PdNi3SiGe3 (Pm)

The starting structure is that of NiGe (Pnma), with 1/4 of the Ni replaced by Pd and 1/4 of the Ge replaced by Si in one ordered arrangement.

Method
PBEsol: plane-wave DFT (VASP), gave the structure
SevenNet-0: machine-learned potential, relaxed for itself

Computing times, on virtual CPUs of a shared server
Method | k-points | One run
PBEsol (VASP) | 7×11×6 | 2.3 min on 6 CPUs
r2SCAN (VASP) | 7×11×6 | 7.8 min on 6 CPUs
SevenNet-0 | n/a | under 1 s on 1 CPU
One run is the wall time to compute the 8-atom cell from scratch, at fixed geometry with those k-points, plus any analysis of its bands, orbitals and charges, which differs between methods.

The density of states is a broadened average over interpolated bands, and can be 20% or more from the value at the Fermi level itself. The properties listed below are for a state with no moment on Ni.

Structure
data_PdNi3SiGe3
_symmetry_space_group_name_H-M 'Pm'
_symmetry_Int_Tables_number 6
_cell_length_a 5.388
_cell_length_b 3.436
_cell_length_c 5.834
_cell_angle_alpha 90
_cell_angle_beta 90.2
_cell_angle_gamma 90
loop_
_atom_site_label
_atom_site_fract_x
_atom_site_fract_y
_atom_site_fract_z
Si1 0.302 0.5 0.9289
Ni1 0.4926 0.5 0.303
Ni2 0.0123 0 0.8204
Ni3 0.9927 0.5 0.1834
Ge1 0.6903 0 0.0927
Ge2 0.1826 0 0.3983
Ge3 0.8288 0.5 0.5794
Pd1 0.4987 0 0.6938

Properties
Formation energy (eV/atom): PBEsol gives −0.435, SevenNet-0 gives −0.379
Volume per atom (Å³): PBEsol gives 13.50, SevenNet-0 gives 14.01
Bulk modulus (GPa): SevenNet-0 gives 139
Density of states at E_F (states/eV per atom): PBEsol gives 0.28

It has no band gap in PBEsol.

Stability
At 0 K, SevenNet-0 finds no imaginary vibration in a supercell of 32 atoms.